Relaxed structures: VTaC2

In VTaC2, every V atom was replaced by Ti, Cr or Nb. Each began in the structure of VTaC2, and the atoms and the lattice relaxed within its symmetry.

CrTaC2 (P4/mmm), held on the lattice of VTaC2, spin-polarized, relaxed in PBE:
{"group": "P4/mmm", "cell": {"a": 3.078, "c": 4.333}, "sites": [["C", "1b", 0, 0, 0.5], ["C", "1c", 0.5, 0.5, 0], ["Cr", "1d", 0.5, 0.5, 0.5], ["Ta", "1a", 0, 0, 0]]}
